Relaxed structures: Cd3Zn2Se3Te2

In Cd3Zn2Se3Te2, a fraction x of the Te atoms was replaced by S. Every composition used one cell of 10 atoms with 2 of these sites, and the atoms and the lattice relaxed.

Cd3Zn2Se3Te2 (Cm), relaxed in HSE06 (VASP):
{"group": "Cm", "cell": {"a": 22.6, "b": 4.33, "c": 6.116, "beta": 105.42}, "sites": [["Cd", "2a", 0.1006, 0.5, 0.6233], ["Cd", "2a", 0.2052, 0, 0.1912], ["Cd", "2a", 0.3069, 0.5, 0.7927], ["Se", "2a", 0.2062, 0.5, 0.9413], ["Se", "2a", 0.306, 0, 0.537], ["Se", "2a", 0.4002, 0.5, 0.1716], ["Te", "2a", 0.0961, 0, 0.3306], ["Te", "2a", 0.491, 0, 0.7614], ["Zn", "2a", 0.3978, 0, 0.3886], ["Zn", "2a", 0.49, 0.5, 0.0123]]}

Cd3Zn2Se3TeS (Cm), relaxed in PBEsol (VASP):
{"group": "Cm", "cell": {"a": 22.051, "b": 4.167, "c": 5.875, "beta": 105.35}, "sites": [["Cd", "2a", 0.0887, 0.5, 0.5529], ["Cd", "2a", 0.2068, 0, 0.2075], ["Cd", "2a", 0.3064, 0.5, 0.8052], ["S", "2a", 0.4891, 0, 0.2163], ["Se", "2a", 0.2008, 0.5, 0.4701], ["Se", "2a", 0.3117, 0, 0.081], ["Se", "2a", 0.4064, 0.5, 0.6363], ["Te", "2a", 0.0923, 0, 0.8654], ["Zn", "2a", 0.4082, 0, 0.4061], ["Zn", "2a", 0.4897, 0.5, 0.0093]]}

Cd3Zn2Se3TeS (Cm), relaxed in r2SCAN (VASP):
{"group": "Cm", "cell": {"a": 22.25, "b": 4.196, "c": 5.906, "beta": 105.3}, "sites": [["Cd", "2a", 0.0889, 0.5, 0.5524], ["Cd", "2a", 0.2068, 0, 0.2073], ["Cd", "2a", 0.3067, 0.5, 0.8055], ["S", "2a", 0.4888, 0, 0.2162], ["Se", "2a", 0.2011, 0.5, 0.4712], ["Se", "2a", 0.3118, 0, 0.0819], ["Se", "2a", 0.4066, 0.5, 0.6359], ["Te", "2a", 0.092, 0, 0.866], ["Zn", "2a", 0.4081, 0, 0.4053], ["Zn", "2a", 0.4893, 0.5, 0.0083]]}

Cd3Zn2Se3S2 (Cm), relaxed in HSE06 (VASP):
{"group": "Cm", "cell": {"a": 21.665, "b": 4.122, "c": 5.82, "beta": 105.36}, "sites": [["Cd", "2a", 0.0887, 0.5, 0.6014], ["Cd", "2a", 0.1963, 0, 0.1879], ["Cd", "2a", 0.3068, 0.5, 0.7946], ["S", "2a", 0.0912, 0, 0.8616], ["S", "2a", 0.4955, 0, 0.2225], ["Se", "2a", 0.1962, 0.5, 0.4667], ["Se", "2a", 0.307, 0, 0.0756], ["Se", "2a", 0.4105, 0.5, 0.6374], ["Zn", "2a", 0.408, 0, 0.3942], ["Zn", "2a", 0.4998, 0.5, 0.0081]]}

Cd3Zn2Se3S2 (Cm), relaxed in PBEsol (VASP):
{"group": "Cm", "cell": {"a": 21.452, "b": 4.076, "c": 5.768, "beta": 105.39}, "sites": [["Cd", "2a", 0.0881, 0.5, 0.6008], ["Cd", "2a", 0.1962, 0, 0.1864], ["Cd", "2a", 0.3071, 0.5, 0.7937], ["S", "2a", 0.0907, 0, 0.8621], ["S", "2a", 0.4952, 0, 0.2207], ["Se", "2a", 0.196, 0.5, 0.4677], ["Se", "2a", 0.3074, 0, 0.0772], ["Se", "2a", 0.411, 0.5, 0.6373], ["Zn", "2a", 0.4085, 0, 0.3948], ["Zn", "2a", 0.4998, 0.5, 0.0095]]}

Cd3Zn2Se3S2 (Cm), relaxed in r2SCAN (VASP):
{"group": "Cm", "cell": {"a": 21.633, "b": 4.104, "c": 5.798, "beta": 105.3}, "sites": [["Cd", "2a", 0.0879, 0.5, 0.6003], ["Cd", "2a", 0.1964, 0, 0.1873], ["Cd", "2a", 0.3072, 0.5, 0.7943], ["S", "2a", 0.0907, 0, 0.8633], ["S", "2a", 0.495, 0, 0.2195], ["Se", "2a", 0.1961, 0.5, 0.4692], ["Se", "2a", 0.3077, 0, 0.0786], ["Se", "2a", 0.411, 0.5, 0.6363], ["Zn", "2a", 0.4086, 0, 0.3942], ["Zn", "2a", 0.4995, 0.5, 0.0069]]}
